Relaxed structures: InTaO4

One point defect at a time was put into InTaO4: In vacancy; Ta-on-In antisite; In-on-Ta antisite. The perfect cell has 24 atoms. Its lattice was held, and the atoms relaxed.

A neutral In vacancy in InTaO4 (P2/c), 24-atom cell, spin-polarized, relaxed in PBEsol (VASP):
23
Lattice="-4.7256 0 -5.1688 4.9554 0 -5.1674 4.8405 -5.8083 0.0007" pbc="T T T"
Ta 4.918 -4.91 -9.165
In 2.621 -1.898 -9.044
O 1.471 -3.586 -8.231
O 1.233 -0.56 -8.112
O 3.981 -5.105 -7.417
O 3.742 -2.229 -7.234
O -0.974 -2.211 -7.104
Ta 0.144 -0.839 -6.46
In 2.575 -3.84 -6.341
O 1.261 -2.211 -5.816
O 6.227 -2.229 -5.685
O 1.181 -5.213 -5.566
O 5.988 -5.105 -5.502
O 3.951 -0.597 -4.854
O -0.946 -0.56 -4.808
O -1.184 -3.586 -4.689
O 3.524 -3.791 -4.434
Ta 5.05 -4.91 -3.754
O 1.489 -3.791 -3.317
O 1.062 -0.597 -2.897
O 3.832 -5.213 -2.186
In 2.437 -3.84 -1.411
Ta 0.029 -0.996 -1.292

A neutral Ta-on-In antisite in InTaO4 (P2/c), 24-atom cell, spin-polarized, relaxed in PBEsol (VASP):
24
Lattice="-4.7256 0 -5.1688 4.9554 0 -5.1674 4.8405 -5.8083 0.0007" pbc="T T T"
Ta 5.071 -4.831 -9.053
In 2.621 -1.9 -9.044
O 1.4 -3.603 -8.272
O 1.265 -0.571 -8.066
O 4.011 -5.203 -7.419
O 3.758 -2.215 -7.253
In 2.572 -3.942 -6.485
Ta 0.144 -0.956 -6.46
O 6.211 -2.215 -5.666
O 1.442 -2.129 -5.581
O 1.143 -5.236 -5.516
O 5.957 -5.203 -5.5
O -0.978 -0.571 -4.854
O 3.827 -0.693 -4.76
O -1.113 -3.603 -4.648
O 3.636 -3.525 -4.587
Ta 4.897 -4.831 -3.866
Ta 2.506 -1.942 -3.876
O 1.376 -3.525 -3.164
O 1.186 -0.693 -2.991
O 3.87 -5.236 -2.235
O 3.571 -2.129 -2.17
In 2.441 -3.942 -1.267
Ta 0.029 -1.005 -1.292

A neutral In-on-Ta antisite in InTaO4 (P2/c), 24-atom cell, spin-polarized, relaxed in PBEsol (VASP):
24
Lattice="-4.7256 0 -5.1688 4.9554 0 -5.1674 4.8405 -5.8083 0.0007" pbc="T T T"
In 5.042 -4.817 -9.043
In 2.595 -1.842 -9.045
O 1.471 -3.602 -8.296
O 1.28 -0.605 -7.978
O 3.909 -5.291 -7.308
O 3.748 -2.249 -7.265
In 2.564 -3.933 -6.46
Ta 0.13 -1.021 -6.435
O 1.38 -2.249 -5.655
O 6.186 -2.237 -5.664
O 1.219 -5.291 -5.612
O 5.996 -5.23 -5.477
O 3.848 -0.605 -4.941
O -1.195 -3.432 -4.762
O -0.935 -0.574 -4.812
O 3.657 -3.602 -4.623
Ta 4.927 -4.804 -3.875
In 2.533 -1.842 -3.875
O 1.367 -3.432 -2.99
O 1.107 -0.574 -2.94
O 3.857 -5.23 -2.274
O 3.668 -2.237 -2.086
In 2.449 -3.981 -1.292
Ta 0.043 -1.021 -1.317
